MoNbAl2 (P4/mmm)

MoNbAl2 was built from TiNbAl2 (P4/mmm) by replacing Ti by Mo.

The geometry is from r2SCAN (VASP, 500 eV cutoff) under symmetry constraints. Values from PBEsol (VASP), the machine-learned potential PET-OMAD-S and LDA (ABINIT) follow a separate relaxation.

Computing times, on virtual CPUs of a shared Intel Xeon server
Method | k-points | One run
r2SCAN (VASP) | 10×10×10 | not given
PBEsol (VASP) | 10×10×10 | not given
LDA (ABINIT) | 10×10×10 | 2.4 min on 6 CPUs
OFR2 (VASP) | 10×10×10 | not given
PET-OMAD-S | n/a | under 1 s on 1 CPU
PBEsol+DMFT (w2dynamics) | 14×14×12 | not given
One run is the wall time to compute the 4-atom cell from scratch, at fixed geometry with those k-points, plus any analysis of its bands, orbitals and charges, which differs between methods. DMFT's k-points and times are for primitive cells, which can have fewer atoms, and one run covers its bands and all the iterations of its loop.

A machine-learned potential finds that this structure, once disturbed, distorts and gains at least 20 meV per atom. The Fermi velocity is from interpolated bands, which at times puts it 10 to 20% too low. The density of states is a broadened average over interpolated bands, and can be 20% or more from the value at the Fermi level itself.

The crystal is tetragonal (P4/mmm). Its primitive cell in JSON:
{"lattice_angstrom": [[3.8997, 0.0, 0.0], [0.0, 3.8997, 0.0], [0.0, 0.0, 4.1854]], "species": ["Al", "Al", "Mo", "Nb"], "fractional": [[0.0, 0.5, 0.5], [0.5, 0.0, 0.5], [0.0, 0.0, 0.0], [0.5, 0.5, 0.0]]}

Property | Method and value
Formation energy (eV/atom) | r2SCAN gives −0.235, PBEsol gives −0.182, LDA gives −0.188
Volume per atom (Å³) | r2SCAN gives 15.91, PBEsol gives 15.68, PET-OMAD-S gives 15.67, LDA gives 15.32
Density of states at E_F (states/eV per atom) | r2SCAN gives 0.61, PBEsol gives 0.67, LDA gives 0.66
Highest phonon at Γ (cm⁻¹) | PBEsol gives 347, PET-OMAD-S gives 331
Mean Fermi velocity (10⁵ m/s) | r2SCAN gives 5.8, PBEsol gives 5.3, LDA gives 5.4

It has no band gap in r2SCAN, and the states at the Fermi level are mainly Mo d and Nb d. Dynamical mean-field theory (PBEsol+DMFT in w2dynamics; U = 3.2 eV and J = 0.53 eV on Mo d; U = 3 eV and J = 0.48 eV on Nb d) describes the paramagnet at 600 K. Such results depend on U and J. The paramagnet is a Fermi liquid. It has a mass enhancement of 1.1 and no large unscreened d moment.

At 0 K, PBEsol finds it unstable against strain.